Crystal record: RbAuH2I4 (I222)

This crystal was modelled from RbAgH2Br4 (I222) by replacing Br by I, then replacing Ag by Au.

Method
The geometry is from r2SCAN (500 eV cutoff) under symmetry constraints. Values from the hybrid HSE06 and PBEsol follow a separate relaxation.

Computing times, on virtual CPUs of a shared AMD EPYC server
Method | k-points | One run
r2SCAN | 4×4×4 | 46 s on 1 CPU
PBEsol | 4×4×4 | 25 s on 1 CPU
r2SCAN+D4 | 4×4×4 | 27 s on 1 CPU
HISS | 3×3×3 | 1.9 min on 1 CPU
HSE06 | 3×3×3 | 1.8 min on 1 CPU
One run is the wall time to compute the 8-atom cell from scratch, at fixed geometry with those k-points, plus any analysis of its bands, orbitals and charges, which differs between methods. Semilocal runs correct the energies, forces and stresses of HISS and HSE06 for a coarse k-mesh, and a single run's time leaves them out.

A machine-learned potential finds that this structure, once disturbed, distorts and gains at least 39 meV per atom. Spin-orbit coupling is left out of the properties listed below, though the crystal holds I. The formation energy's elemental references include the I2 molecule. The HSE06 k-mesh is coarse, which can put its gap about 0.05 eV off.

Structure
data_RbAuH2I4
_symmetry_space_group_name_H-M 'I222'
_symmetry_Int_Tables_number 23
_cell_length_a 6.619
_cell_length_b 8.858
_cell_length_c 9.402
_cell_angle_alpha 90
_cell_angle_beta 90
_cell_angle_gamma 90
loop_
_atom_site_label
_atom_site_fract_x
_atom_site_fract_y
_atom_site_fract_z
H1 0 0.5 0.1698
I1 0.2824 0.144 0.3209
Rb1 0 0 0
Au1 0 0 0.5

Rb has 8 I at 3.77 to 3.85 Å; Au has 4 I at 2.82 Å.

Stability
At 0 K, r2SCAN finds it unstable, with imaginary vibration at the zone centre (down to 42i cm⁻¹).

Properties
Property | r2SCAN | HSE06 | PBEsol
Band gap (eV) | 2.61 | 3.25 | 2.25
Formation energy (eV/atom) | −0.518 | −0.465 | −0.511
Volume per atom (Å³) | 34.45 | 35.85 | 32.66
Bulk modulus (GPa) | n/a | n/a | 11
Harmonic-mean electron mass (m_e) | 0.410 | 0.364 | 0.340
Harmonic-mean hole mass (m_e) | 1.17 | 1.12 | 0.98

In r2SCAN the gap is indirect; the valence edge is mainly I p and Au d.